V2WCrN2 (P4mm)

V2WCrN2 was derived from Nb2WCrN2 (P4mm; itself made from NbCrN by substitution) by replacing Nb by V.

Method
VASP relaxed the cell in PBE, with PBE PAW potentials (N, V_sv, Cr_pv, W_sv), a 520 eV cutoff, Gaussian smearing of 0.1 eV. A copy was also relaxed with the machine-learned potential PET-OMat-S, r2SCAN (our DFT code) and PBEsol (our DFT code).

Computing times, on virtual CPUs of a shared Intel Xeon (Granite Rapids) server
Method | k-points | One run
PBE (VASP) | 13×13×5 | not given
PBEsol (our DFT code) | 13×13×5 | 12 s on 1 CPU
r2SCAN (our DFT code) | 13×13×5 | 29 s on 1 CPU
PET-OMat-S | n/a | under 1 s on 1 CPU
One run is the wall time to compute the 6-atom cell from scratch, at fixed geometry with those k-points, plus any analysis of its bands, orbitals and charges, which differs between methods.

The density of states is a broadened average over interpolated bands, and can be 20% or more from the value at the Fermi level itself. The properties listed below are for a state with no moment on Cr.

Structure
The crystal is tetragonal (P4mm). Its primitive cell in POSCAR format:
V2WCrN2
1.0
2.9074 0 0
0 -2.9074 0
0 0 -7.4632
N Cr V W
2 1 2 1
Direct
0 0 0.8744
0.5 0.5 0.132
0.5 0.5 0.3901
0.5 0.5 0.8484
0 0 0.1619
0 0 0.5933

Properties
Property | Method and value
Formation energy (eV/atom) | PBE gives −0.683, PET-OMat-S gives −0.665, r2SCAN gives −0.749, PBEsol gives −0.805
Volume per atom (Å³) | PBE gives 10.51, PET-OMat-S gives 10.53, r2SCAN gives 10.33, PBEsol gives 10.17
Bulk modulus (GPa) | PET-OMat-S gives 280
Density of states at E_F (states/eV per atom) | PBE gives 0.51, r2SCAN gives 0.46, PBEsol gives 0.48

It has no band gap in PBE, and the states at the Fermi level are mainly V d and Cr d.

Stability
At 0 K, PET-OMat-S finds no imaginary vibration in a supercell of 24 atoms.